Relaxed structures: HfTiTe4

The crystal structure of HfTiTe4 was changed from P2/c to Imma or P2/m. The composition was held, and the atoms and the lattice relaxed within each structure's symmetry.

HfTiTe4 (Imma), relaxed in rVV10:
{"group": "Imma", "cell": {"a": 7.949, "b": 8.084, "c": 11.309}, "sites": [["Hf", "4a", 0, 0, 0], ["Te", "8h", 0, 0.0011, 0.7438], ["Te", "8i", 0.2378, 0.25, 0.4993], ["Ti", "4d", 0.25, 0.25, 0.75]]}
